Crystal record: Cs2K2ZnP2 (R-3m)

This crystal was derived from Cs2K2ZnSb2 (R-3m) by replacing Sb by P.

Structure relaxed by HSE06 in our DFT code. Also run on that structure: TPSS (VASP). Relaxed separately: r2SCAN (our DFT code) and the machine-learned potential SevenNet-0.

Computing times, on virtual CPUs of a shared AMD EPYC server
Method | k-points | One run
HSE06 (our DFT code) | 5×5×5 | 45 s on 4 CPUs
r2SCAN (our DFT code) | 5×5×5 | 46 s on 1 CPU
TPSS (VASP) | 5×5×5 | not given
DD-r2SCANH (VASP) | 3×3×3 | not given
SevenNet-0 | n/a | under 1 s on 1 CPU
One run is the wall time to compute the 7-atom cell from scratch, at fixed geometry with those k-points, plus any analysis of its bands, orbitals and charges, which differs between methods. One run of DD-r2SCANH (VASP) leaves out the run for its permittivity.

The formation energy's elemental references include orthorhombic P.

data_Cs2K2ZnP2
_symmetry_space_group_name_H-M 'R-3m'
_symmetry_Int_Tables_number 166
_cell_length_a 6.056
_cell_length_b 6.056
_cell_length_c 25.939
_cell_angle_alpha 90
_cell_angle_beta 90
_cell_angle_gamma 120
loop_
_atom_site_label
_atom_site_fract_x
_atom_site_fract_y
_atom_site_fract_z
K1 0 0 0.2076
Zn1 0 0 0
P1 0 0 0.0855
Cs1 0 0 0.3835

At 0 K, HSE06 finds no imaginary vibration at the zone centre.

Property | Method and value
Band gap (eV) | HSE06 gives 1.50, r2SCAN gives 1.30, TPSS gives 1.13
Formation energy (eV/atom) | HSE06 gives −0.402, r2SCAN gives −0.499, SevenNet-0 gives −0.379
Volume per atom (Å³) | HSE06 gives 39.23, r2SCAN gives 38.71, SevenNet-0 gives 41.51
Bulk modulus (GPa) | SevenNet-0 gives 13
Harmonic-mean electron mass (m_e) | r2SCAN gives 0.311
Harmonic-mean hole mass (m_e) | r2SCAN gives 1.90
Shear modulus (GPa) | SevenNet-0 gives 5
Debye temperature from elasticity (K) | SevenNet-0 gives 131

In HSE06 the gap is indirect. The hybrid DD-r2SCANH in the program VASP disagrees on the band gap, giving 2.22 eV. LDA in the program GPAW disagrees on the volume per atom, giving 35.02 Å³.